Relaxed structures: GaAlO3

Biaxial strain was applied to GaAlO3 in the (001) plane. Positive strain is tensile. Indices refer to the conventional cell of the ordered crystal (C2/m). The atoms and the rest of the lattice relaxed, so that the only stress is the imposed one.

GaAlO3 (C2/m), -0.75% biaxial strain in the (001) plane, relaxed in PBEsol (Quantum ESPRESSO) (doubtful):
{"group": "C2/m", "cell": {"a": 12.024, "b": 2.977, "c": 5.743, "beta": 103.39}, "sites": [["Al", "4i", 0.0911, 0, 0.7963], ["Ga", "4i", 0.1566, 0.5, 0.3145], ["O", "4i", 0.01, 0.5, 0.7476], ["O", "4i", 0.1624, 0, 0.1019], ["O", "4i", 0.1711, 0, 0.5674]]}

GaAlO3 (C2/m), +0.75% biaxial strain in the (001) plane, relaxed in PBEsol (Quantum ESPRESSO) (doubtful):
{"group": "C2/m", "cell": {"a": 12.206, "b": 3.022, "c": 5.696, "beta": 103.54}, "sites": [["Al", "4i", 0.0882, 0, 0.7925], ["Ga", "4i", 0.1567, 0.5, 0.3137], ["O", "4i", 0.0094, 0.5, 0.7446], ["O", "4i", 0.159, 0, 0.101], ["O", "4i", 0.172, 0, 0.5697]]}

GaAlO3 (C2/m), +1.5% biaxial strain in the (001) plane, relaxed in PBEsol (Quantum ESPRESSO) (doubtful):
{"group": "C2/m", "cell": {"a": 12.297, "b": 3.045, "c": 5.675, "beta": 103.63}, "sites": [["Al", "4i", 0.0872, 0, 0.7913], ["Ga", "4i", 0.1565, 0.5, 0.3138], ["O", "4i", 0.0094, 0.5, 0.7438], ["O", "4i", 0.1576, 0, 0.1013], ["O", "4i", 0.1724, 0, 0.5708]]}

GaAlO3 (C2/m), +1.5% biaxial strain in the (001) plane, other dimensions held, relaxed in PBEsol (Quantum ESPRESSO) (doubtful):
{"group": "C2/m", "cell": {"a": 12.297, "b": 3.045, "c": 5.723, "beta": 103.66}, "sites": [["Al", "4i", 0.0878, 0, 0.7922], ["Ga", "4i", 0.1563, 0.5, 0.3141], ["O", "4i", 0.0099, 0.5, 0.7439], ["O", "4i", 0.1571, 0, 0.1018], ["O", "4i", 0.1724, 0, 0.571]]}
